Relaxed structures: HfSnSe2Te2

In HfSnSe2Te2, a fraction x of the Hf atoms was replaced by Zr. Every composition used one cell of 12 atoms with 2 of these sites, and the atoms and the lattice relaxed.

HfSnSe2Te2 (C2/m), relaxed in r2SCAN+D3(BJ):
{"group": "C2/m", "cell": {"a": 6.748, "b": 3.892, "c": 12.959, "beta": 90.04}, "sites": [["Hf", "2a", 0, 0, 0], ["Se", "4i", 0.1664, 0.5, 0.38], ["Sn", "2c", 0, 0, 0.5], ["Te", "4i", 0.1667, 0.5, 0.8626]]}

HfSnSe2Te2 (C2/m), relaxed in rVV10:
{"group": "C2/m", "cell": {"a": 6.87, "b": 3.965, "c": 12.854, "beta": 90.02}, "sites": [["Hf", "2a", 0, 0, 0], ["Se", "4i", 0.1665, 0.5, 0.3752], ["Sn", "2c", 0, 0, 0.5], ["Te", "4i", 0.1667, 0.5, 0.8599]]}

HfSnSe2Te2 (C2/m), relaxed in HSE06+D3(BJ):
{"group": "C2/m", "cell": {"a": 6.645, "b": 3.831, "c": 12.389, "beta": 90.09}, "sites": [["Hf", "2a", 0, 0, 0], ["Se", "4i", 0.1663, 0.5, 0.3751], ["Sn", "2c", 0, 0, 0.5], ["Te", "4i", 0.1666, 0.5, 0.8555]]}

HfZrSn2Se4Te4 (C2/m), relaxed in rVV10:
{"group": "C2/m", "cell": {"a": 26.572, "b": 3.967, "c": 6.87, "beta": 104.97}, "sites": [["Hf", "2d", 0, 0.5, 0.5], ["Se", "4i", 0.1875, 0.5, 0.0209], ["Se", "4i", 0.1875, 0, 0.5209], ["Sn", "4i", 0.25, 0, 0.25], ["Te", "4i", 0.0705, 0, 0.7352], ["Te", "4i", 0.0709, 0.5, 0.2395], ["Zr", "2a", 0, 0, 0]]}

HfZrSn2Se4Te4 (C2/m), relaxed in HSE06+D3(BJ):
{"group": "C2/m", "cell": {"a": 25.618, "b": 3.83, "c": 6.639, "beta": 104.98}, "sites": [["Hf", "2d", 0, 0.5, 0.5], ["Se", "4i", 0.1874, 0.5, 0.0211], ["Se", "4i", 0.1874, 0, 0.521], ["Sn", "4i", 0.25, 0.5, 0.75], ["Te", "4i", 0.0727, 0, 0.7379], ["Te", "4i", 0.0729, 0.5, 0.2411], ["Zr", "2a", 0, 0, 0]]}

ZrSnSe2Te2 (C2/m), relaxed in r2SCAN+D3(BJ):
{"group": "C2/m", "cell": {"a": 6.752, "b": 3.899, "c": 12.923, "beta": 90.03}, "sites": [["Se", "4i", 0.1665, 0.5, 0.3798], ["Sn", "2c", 0, 0, 0.5], ["Te", "4i", 0.1665, 0.5, 0.8599], ["Zr", "2a", 0, 0, 0]]}

ZrSnSe2Te2 (C2/m), relaxed in rVV10:
{"group": "C2/m", "cell": {"a": 6.872, "b": 3.97, "c": 12.812, "beta": 90.01}, "sites": [["Se", "4i", 0.1666, 0.5, 0.3748], ["Sn", "2c", 0, 0, 0.5], ["Te", "4i", 0.1666, 0.5, 0.8573], ["Zr", "2a", 0, 0, 0]]}

ZrSnSe2Te2 (C2/m), relaxed in HSE06+D3(BJ):
{"group": "C2/m", "cell": {"a": 6.63, "b": 3.829, "c": 12.359, "beta": 90.03}, "sites": [["Se", "4i", 0.1664, 0.5, 0.3746], ["Sn", "2c", 0, 0, 0.5], ["Te", "4i", 0.1665, 0.5, 0.8533], ["Zr", "2a", 0, 0, 0]]}
